Crystal record: In2CO (P-4m2)

In2CO was built from Al2CO (P-4m2) by replacing Al by In.

Method
r2SCAN: meta-GGA DFT (VASP), gave the structure
PBEsol: plane-wave DFT (VASP), relaxed for itself

Computing times, on virtual CPUs of a shared Intel Xeon server
Method | k-points | One run
r2SCAN (VASP) | 11×11×9 | not given
PBEsol (VASP) | 11×11×9 | not given
rSCAN (GPAW) | 11×11×9 | 2.1 min on 4 CPUs
TASK (VASP) | 11×11×9 | not given
HSE06 (VASP) | 10×10×8 | not given
One run is the wall time to compute the 4-atom cell from scratch, at fixed geometry with those k-points, plus any analysis of its bands, orbitals and charges, which differs between methods. HSE06 (VASP) takes its exact exchange from every second k-point along each axis.

The formation energy's elemental references include diamond-cubic C. For the thermal conductivity, force constants were fitted to randomly displaced supercells, with k-meshes of their own, for the phonons' Boltzmann equation with three-phonon, four-phonon and isotope scattering. The crystal is perfect, ordered and at its 0 K volume, and conduction and scattering by electrons are left out. With r2SCAN or PBEsol, half of about 90 measured crystals came within a fifth and nine in ten within a factor of 2, not counting the softest and most anharmonic, for which no value is given. Where a gap was too narrow for Born charges, long-range dipole forces are left out, which in tests changed a value by up to about 10%. A learned potential lacks long-range dipole forces, and is typically 10 to 25% from DFT.

Structure
{"space_group": "P-4m2 (No. 115)", "abc_angstrom": [3.741, 3.741, 4.66], "angles": [90, 90, 90], "sites": [["C", "1a", 0, 0, 0], ["O", "1c", 0.5, 0.5, 0.5], ["In", "2g", 0, 0.5, 0.2339]]}

Properties
Property | Method and value
Formation energy (eV/atom) | r2SCAN gives −0.329, PBEsol gives −0.172
Volume per atom (Å³) | r2SCAN gives 16.30, PBEsol gives 16.13
Mean lattice thermal conductivity at 300 K (W/(m K)) | r2SCAN gives 40.4, PBEsol gives 41.6
Bulk modulus (GPa) | PBEsol gives 110

It has no band gap in r2SCAN, and the states at the Fermi level are mainly C p and In p. TASK in the program VASP disagrees on the band gap, giving 0.35 eV. The machine-learned potential PET-OMat-S disagrees on the mean lattice thermal conductivity at 300 K, giving 29.9 W/(m K).

Stability
At 0 K, r2SCAN finds no imaginary vibration at the zone centre.